Crystal record: W4AgRhAl6 (P-3m1)

This crystal was modelled from Nb2IrAl3 (P63/mmc) by replacing 50% of the Ir by Rh in an ordered pattern, then replacing Nb by W, then replacing Ir by Ag.

The geometry is from r2SCAN (VASP, 450 eV cutoff) under symmetry constraints. Single-point runs followed with the hybrid HSE06 (VASP). Values from the machine-learned potential PET-OMat-S follow a separate relaxation.

Computing times, on virtual CPUs of a shared Intel Xeon server
Method | k-points | One run
r2SCAN (VASP) | 8×8×4 | not given
r2SCAN (GPAW) | 8×8×4 | 18 min on 8 CPUs
MVS (VASP) | 8×8×4 | not given
rSCAN (GPAW) | 8×8×4 | 15 min on 8 CPUs
HSE06 (VASP) | 8×8×4 | not given
PET-OMat-S | n/a | under 1 s on 1 CPU
PBEsol+DMFT (w2dynamics) | 8×8×4 | not given
One run is the wall time to compute the 12-atom cell from scratch, at fixed geometry with those k-points, plus any analysis of its bands, orbitals and charges, which differs between methods. HSE06 (VASP) takes its exact exchange from every second k-point along each axis. DMFT's k-points and times are for primitive cells, which can have fewer atoms, and one run covers its bands and all the iterations of its loop.

HSE06 tends to make a metal's bands too wide and its moments too large, so a GGA is often nearer to measurement. The density of states is a broadened average over interpolated bands, and can be 20% or more from the value at the Fermi level itself.

The crystal is trigonal (P-3m1). Its primitive cell in extended XYZ format, in Å:
12
Lattice="5.0986 0 0 -2.5493 4.4155 0 0 0 7.7566" pbc="T T T"
Al 2.549 2.887 1.877
Al 0 1.529 5.879
Al -1.226 3.651 5.879
Al 3.775 0.764 1.877
Al 1.324 0.764 1.877
Al 1.226 3.651 5.879
W 0 2.944 0.563
W 2.549 1.472 7.193
W 2.549 1.472 4.416
W 0 2.944 3.34
Rh 0 0 0
Ag 0 0 3.878

Property | Method and value
Formation energy (eV/atom) | r2SCAN gives −0.162, PET-OMat-S gives −0.075
Volume per atom (Å³) | r2SCAN gives 14.55, PET-OMat-S gives 14.98
Bulk modulus (GPa) | PET-OMat-S gives 175
Density of states within 0.4 eV of E_F (states/eV per atom) | r2SCAN gives 0.34, HSE06 gives 0.26

It has no band gap in r2SCAN, and the states at the Fermi level are mainly W d. It has none in HSE06 either. Dynamical mean-field theory (PBEsol+DMFT in w2dynamics; U = 4.5 eV and J = 0.67 eV on Rh d) describes the paramagnet at 600 K. Such results depend on U and J. The paramagnet is a Fermi liquid. It has a mass enhancement of 1.0 and no large unscreened d moment.

At 0 K, PET-OMat-S finds no imaginary vibration in a supercell of 48 atoms.